Relaxed structures: Nb2O3Se

Biaxial strain was applied to Nb2O3Se in the (0001) plane. Positive strain is tensile. Indices refer to the conventional cell of the ordered crystal (P3m1). The atoms and the rest of the lattice relaxed, so that the only stress is the imposed one.

Nb2O3Se (P3m1), -3% biaxial strain in the (0001) plane, relaxed in PBE+D3(BJ) (VASP):
{"group": "P3m1", "cell": {"a": 2.973, "c": 10.588}, "sites": [["Nb", "1a", 0, 0, 0.2098], ["Nb", "1a", 0, 0, 0.7645], ["O", "1b", "1/3", "2/3", 0.1067], ["O", "1c", "2/3", "1/3", 0.6515], ["O", "1c", "2/3", "1/3", 0.8752], ["Se", "1b", "1/3", "2/3", 0.3924]]}

Nb2O3Se (P3m1), -1.5% biaxial strain in the (0001) plane, relaxed in PBE+D3(BJ) (VASP):
{"group": "P3m1", "cell": {"a": 3.019, "c": 10.503}, "sites": [["Nb", "1a", 0, 0, 0.2101], ["Nb", "1a", 0, 0, 0.7645], ["O", "1b", "1/3", "2/3", 0.1086], ["O", "1c", "2/3", "1/3", 0.6517], ["O", "1c", "2/3", "1/3", 0.8753], ["Se", "1b", "1/3", "2/3", 0.3899]]}

Nb2O3Se (P3m1), +1.5% biaxial strain in the (0001) plane, relaxed in PBE+D3(BJ) (VASP):
{"group": "P3m1", "cell": {"a": 3.111, "c": 10.367}, "sites": [["Nb", "1a", 0, 0, 0.2081], ["Nb", "1a", 0, 0, 0.7653], ["O", "1b", "1/3", "2/3", 0.1105], ["O", "1c", "2/3", "1/3", 0.6527], ["O", "1c", "2/3", "1/3", 0.8763], ["Se", "1b", "1/3", "2/3", 0.3871]]}

Nb2O3Se (P3m1), +3% biaxial strain in the (0001) plane, relaxed in PBE+D3(BJ) (VASP):
{"group": "P3m1", "cell": {"a": 3.157, "c": 10.28}, "sites": [["Nb", "1a", 0, 0, 0.2066], ["Nb", "1a", 0, 0, 0.7659], ["O", "1b", "1/3", "2/3", 0.111], ["O", "1c", "2/3", "1/3", 0.6531], ["O", "1c", "2/3", "1/3", 0.8774], ["Se", "1b", "1/3", "2/3", 0.3861]]}

Nb2O3Se (P3m1), +3% biaxial strain in the (0001) plane, other dimensions held, relaxed in PBE+D3(BJ) (VASP):
{"group": "P3m1", "cell": {"a": 3.157, "c": 10.439}, "sites": [["Nb", "1a", 0, 0, 0.2074], ["Nb", "1a", 0, 0, 0.7655], ["O", "1b", "1/3", "2/3", 0.1129], ["O", "1c", "2/3", "1/3", 0.6544], ["O", "1c", "2/3", "1/3", 0.8755], ["Se", "1b", "1/3", "2/3", 0.3843]]}
